Crystal record: Pb2Cd2S3Te (P4mm)

The starting structure is that of PbS (Fm-3m), with 1/2 of the Pb replaced by Cd and 1/4 of the S replaced by Te in one ordered arrangement.

Method
VASP relaxed the cell in r2SCAN, with PBE PAW potentials (S, Cd, Te, Pb_d), a 450 eV cutoff, Gaussian smearing of 0.1 eV. That geometry also served for the hybrid HSE06 (VASP). A copy was also relaxed with PBEsol (VASP) and the machine-learned potential MACE-MPA-0.

Computing times, on virtual CPUs of a shared Intel Xeon server
Method | k-points | One run
r2SCAN (VASP) | 9×9×4 | not given
r2SCAN (GPAW) | 9×9×4 | 3.4 min on 8 CPUs
PBEsol (VASP) | 9×9×4 | not given
SCAN (VASP) | 9×9×4 | not given
HLE17 (VASP) | 9×9×4 | not given
HSE06 (VASP) | 8×8×4 | not given
MACE-MPA-0 | n/a | under 1 s on 1 CPU
One run is the wall time to compute the 8-atom cell from scratch, at fixed geometry with those k-points, plus any analysis of its bands, orbitals and charges, which differs between methods. HSE06 (VASP) takes its exact exchange from every second k-point along each axis.

A machine-learned potential finds that this structure, once disturbed, distorts and gains at least 73 meV per atom. Spin-orbit coupling is left out of the properties listed below, though the crystal holds Pb and Te. The formation energy's elemental references include the S8 molecule.

Structure
The crystal is tetragonal (P4mm). Its primitive cell in JSON:
{"lattice_angstrom": [[4.3106, 0.0, 0.0], [0.0, 4.3106, 0.0], [0.0, 0.0, 11.4461]], "species": ["S", "S", "S", "Cd", "Cd", "Te", "Pb", "Pb"], "fractional": [[0.5, 0.5, 0.5322], [0.0, 0.0, 0.764], [0.5, 0.5, 0.9808], [0.0, 0.0, 0.9826], [0.5, 0.5, 0.7568], [0.0, 0.0, 0.232], [0.5, 0.5, 0.2252], [0.0, 0.0, 0.5265]]}

Properties
Method | Band gap (eV) | Formation energy (eV/atom) | Volume per atom (Å³)
r2SCAN | 0.29 | −0.534 | 26.58
HSE06 | 0.57 | n/a | n/a
PBEsol | 0.04 | −0.380 | 25.48
MACE-MPA-0 | n/a | −0.404 | 27.73

Stability
At 0 K, MACE-MPA-0 finds it unstable, with imaginary vibration at the zone centre (down to 110i cm⁻¹).